Relaxed structures: Ir2RhAl4

In Ir2RhAl4, every Ir atom was replaced by Co, Ni or Ru. Each began in the structure of Ir2RhAl4, and the atoms and the lattice relaxed within its symmetry.

Ir2RhAl4 (R-3m), relaxed in PBEsol (our DFT code):
{"group": "R-3m", "cell": {"a": 4.198, "c": 20.208}, "sites": [["Al", "6c", 0, 0, 0.1295], ["Al", "6c", 0, 0, 0.3831], ["Ir", "6c", 0, 0, 0.2531], ["Rh", "3a", 0, 0, 0]]}

Ir2RhAl4 (R-3m), relaxed in N12 (VASP):
{"group": "R-3m", "cell": {"a": 4.189, "c": 20.101}, "sites": [["Al", "6c", 0, 0, 0.1303], ["Al", "6c", 0, 0, 0.3862], ["Ir", "6c", 0, 0, 0.2536], ["Rh", "3a", 0, 0, 0]]}

Ir2RhAl4 (R-3m), relaxed in HSE06 (our DFT code):
{"group": "R-3m", "cell": {"a": 4.198, "c": 20.156}, "sites": [["Al", "6c", 0, 0, 0.1297], ["Al", "6c", 0, 0, 0.3837], ["Ir", "6c", 0, 0, 0.2535], ["Rh", "3a", 0, 0, 0]]}

Co2RhAl4 (R-3m), relaxed in PBEsol (our DFT code):
{"group": "R-3m", "cell": {"a": 4.065, "c": 19.435}, "sites": [["Al", "6c", 0, 0, 0.1307], ["Al", "6c", 0, 0, 0.384], ["Co", "6c", 0, 0, 0.2542], ["Rh", "3a", 0, 0, 0]]}

Co2RhAl4 (R-3m), relaxed in N12 (VASP):
{"group": "R-3m", "cell": {"a": 4.049, "c": 19.316}, "sites": [["Al", "6c", 0, 0, 0.1311], ["Al", "6c", 0, 0, 0.3871], ["Co", "6c", 0, 0, 0.2544], ["Rh", "3a", 0, 0, 0]]}

Co2RhAl4 (R-3m), relaxed in HSE06 (our DFT code):
{"group": "R-3m", "cell": {"a": 4.052, "c": 19.385}, "sites": [["Al", "6c", 0, 0, 0.1306], ["Al", "6c", 0, 0, 0.3839], ["Co", "6c", 0, 0, 0.2542], ["Rh", "3a", 0, 0, 0]]}

Ni2RhAl4 (R-3m), relaxed in PBEsol (our DFT code):
{"group": "R-3m", "cell": {"a": 4.072, "c": 19.621}, "sites": [["Al", "6c", 0, 0, 0.1302], ["Al", "6c", 0, 0, 0.3815], ["Ni", "6c", 0, 0, 0.2532], ["Rh", "3a", 0, 0, 0]]}

Ni2RhAl4 (R-3m), relaxed in N12 (VASP):
{"group": "R-3m", "cell": {"a": 4.057, "c": 19.519}, "sites": [["Al", "6c", 0, 0, 0.1305], ["Al", "6c", 0, 0, 0.3831], ["Ni", "6c", 0, 0, 0.2534], ["Rh", "3a", 0, 0, 0]]}

Ni2RhAl4 (R-3m), relaxed in HSE06 (our DFT code):
{"group": "R-3m", "cell": {"a": 4.071, "c": 19.641}, "sites": [["Al", "6c", 0, 0, 0.13], ["Al", "6c", 0, 0, 0.3808], ["Ni", "6c", 0, 0, 0.2533], ["Rh", "3a", 0, 0, 0]]}

Ru2RhAl4 (R-3m), relaxed in PBEsol (our DFT code):
{"group": "R-3m", "cell": {"a": 4.194, "c": 20.072}, "sites": [["Al", "6c", 0, 0, 0.1276], ["Al", "6c", 0, 0, 0.3799], ["Rh", "3a", 0, 0, 0], ["Ru", "6c", 0, 0, 0.2509]]}

Ru2RhAl4 (R-3m), relaxed in HSE06 (our DFT code):
{"group": "R-3m", "cell": {"a": 4.185, "c": 20.065}, "sites": [["Al", "6c", 0, 0, 0.1269], ["Al", "6c", 0, 0, 0.3786], ["Rh", "3a", 0, 0, 0], ["Ru", "6c", 0, 0, 0.2498]]}

Ni2RhAl4 (R-3m), held on the lattice of Ir2RhAl4, relaxed in r2SCAN (our DFT code):
{"group": "R-3m", "cell": {"a": 4.203, "c": 20.254}, "sites": [["Al", "6c", 0, 0, 0.1292], ["Al", "6c", 0, 0, 0.3785], ["Ni", "6c", 0, 0, 0.2527], ["Rh", "3a", 0, 0, 0]]}

Ni2RhAl4 (R-3m), held on the lattice of Ir2RhAl4, relaxed in PBEsol (our DFT code):
{"group": "R-3m", "cell": {"a": 4.198, "c": 20.207}, "sites": [["Al", "6c", 0, 0, 0.1293], ["Al", "6c", 0, 0, 0.3788], ["Ni", "6c", 0, 0, 0.253], ["Rh", "3a", 0, 0, 0]]}

Ni2RhAl4 (R-3m), held on the lattice of Ir2RhAl4, relaxed in N12 (VASP):
{"group": "R-3m", "cell": {"a": 4.189, "c": 20.097}, "sites": [["Al", "6c", 0, 0, 0.1296], ["Al", "6c", 0, 0, 0.3799], ["Ni", "6c", 0, 0, 0.2534], ["Rh", "3a", 0, 0, 0]]}

Ni2RhAl4 (R-3m), held on the lattice of Ir2RhAl4, relaxed in HSE06 (our DFT code):
{"group": "R-3m", "cell": {"a": 4.198, "c": 20.156}, "sites": [["Al", "6c", 0, 0, 0.1291], ["Al", "6c", 0, 0, 0.3781], ["Ni", "6c", 0, 0, 0.2531], ["Rh", "3a", 0, 0, 0]]}
